Relaxed structures: LaIrIn5

One point defect at a time was put into LaIrIn5: Ir-on-In antisite (11-fold site); Ir-on-In antisite (12-fold site); La vacancy. The perfect cell has 28 atoms. Its lattice was held, and the atoms relaxed.

LaIrIn5 (P4/mmm), relaxed in PBE (VASP):
{"group": "P4/mmm", "cell": {"a": 4.754, "c": 7.677}, "sites": [["In", "1c", 0.5, 0.5, 0], ["In", "4i", 0, 0.5, 0.3064], ["Ir", "1b", 0, 0, 0.5], ["La", "1a", 0, 0, 0]]}

LaIrIn5 (P4/mmm), relaxed in optB88-vdW (CP2K):
{"group": "P4/mmm", "cell": {"a": 4.769, "c": 7.727}, "sites": [["In", "1c", 0.5, 0.5, 0], ["In", "4i", 0, 0.5, 0.3065], ["Ir", "1b", 0, 0, 0.5], ["La", "1a", 0, 0, 0]]}

A neutral Ir-on-In antisite (11-fold site) in LaIrIn5 (P4/mmm), 28-atom cell, relaxed in PBE (VASP):
28
Lattice="0 9.5089 0 -9.5089 0 0 4.7545 4.7545 7.6771" pbc="T T T"
In -2.377 9.509 2.243
In -4.72 2.412 2.312
In -0.035 2.412 2.312
In -7.132 4.754 2.349
In -4.72 7.097 2.312
In -0.035 7.097 2.312
In -2.377 4.754 2.402
In -7.132 9.509 2.887
Ir -4.63 9.509 3.708
Ir -0.125 9.509 3.708
Ir -4.776 4.754 3.889
Ir 0.021 4.754 3.889
In -2.377 4.754 5.335
In -5.023 7.262 5.261
In 0.269 7.262 5.261
In -2.377 9.509 5.299
In -5.023 11.756 5.261
In 0.269 11.756 5.261
In 2.377 4.754 5.36
Ir 2.377 9.509 5.777
In -2.377 7.143 7.594
In 2.377 7.22 7.616
In 2.377 11.798 7.616
In -2.377 11.875 7.594
La -4.733 4.754 7.652
La -0.021 4.754 7.652
La -4.759 9.509 7.663
La 0.004 9.509 7.663

A neutral Ir-on-In antisite (11-fold site) in LaIrIn5 (P4/mmm), 28-atom cell, relaxed in optB88-vdW (CP2K):
28
Lattice="0 9.5373 0 -9.5373 0 0 4.7686 4.7686 7.7274" pbc="T T T"
In -4.735 2.419 2.329
In -0.033 2.419 2.329
In -4.735 7.118 2.329
In -0.033 7.118 2.329
In -2.384 9.537 2.257
In -7.153 4.769 2.37
In -2.384 4.769 2.416
In -7.153 9.537 2.891
Ir -4.642 9.537 3.732
Ir -0.127 9.537 3.732
Ir -4.791 4.769 3.917
Ir 0.022 4.769 3.917
In -5.046 7.288 5.297
In 0.278 7.288 5.297
In -2.384 9.537 5.336
In -5.046 11.786 5.297
In 0.278 11.786 5.297
In -2.384 4.769 5.367
In 2.384 4.769 5.398
Ir 2.384 9.537 5.789
In -2.384 7.153 7.643
In -2.384 11.921 7.643
La -4.751 4.769 7.702
La -0.018 4.769 7.702
In 2.384 7.247 7.668
La -4.761 9.537 7.721
La -0.007 9.537 7.721
In 2.384 11.828 7.668

A neutral Ir-on-In antisite (12-fold site) in LaIrIn5 (P4/mmm), 28-atom cell, relaxed in PBE (VASP):
{"group": "I4/mmm", "cell": {"a": 9.509, "c": 15.354}, "sites": [["In", "2a", 0, 0, 0], ["In", "4c", 0, 0.5, 0], ["In", "16n", 0, 0.2336, 0.3512], ["In", "16n", 0, 0.2548, 0.1547], ["Ir", "2b", 0, 0, 0.5], ["Ir", "8f", 0.25, 0.25, 0.25], ["La", "8h", 0.2478, 0.2478, 0.5]]}

A neutral Ir-on-In antisite (12-fold site) in LaIrIn5 (P4/mmm), 28-atom cell, relaxed in optB88-vdW (CP2K):
{"group": "I4/mmm", "cell": {"a": 9.537, "c": 15.455}, "sites": [["In", "2a", 0, 0, 0], ["In", "4c", 0, 0.5, 0], ["In", "16n", 0, 0.2339, 0.3515], ["In", "16n", 0, 0.2554, 0.1549], ["Ir", "2b", 0, 0, 0.5], ["Ir", "8f", 0.25, 0.25, 0.25], ["La", "8h", 0.2483, 0.2483, 0.5]]}

A neutral La vacancy in LaIrIn5 (P4/mmm), 28-atom cell, relaxed in PBE (VASP):
{"group": "I4/mmm", "cell": {"a": 9.509, "c": 15.354}, "sites": [["In", "8h", 0.239, 0.239, 0], ["In", "16n", 0, 0.2408, 0.1504], ["In", "16n", 0, 0.2538, 0.3468], ["Ir", "4d", 0, 0.5, 0.25], ["Ir", "4e", 0, 0, 0.2568], ["La", "2b", 0, 0, 0.5], ["La", "4c", 0, 0.5, 0]]}

A neutral La vacancy in LaIrIn5 (P4/mmm), 28-atom cell, relaxed in optB88-vdW (CP2K):
{"group": "I4/mmm", "cell": {"a": 9.537, "c": 15.455}, "sites": [["In", "8h", 0.239, 0.239, 0], ["In", "16n", 0, 0.2406, 0.1497], ["In", "16n", 0, 0.2537, 0.3465], ["Ir", "4d", 0, 0.5, 0.25], ["Ir", "4e", 0, 0, 0.2564], ["La", "2b", 0, 0, 0.5], ["La", "4c", 0, 0.5, 0]]}
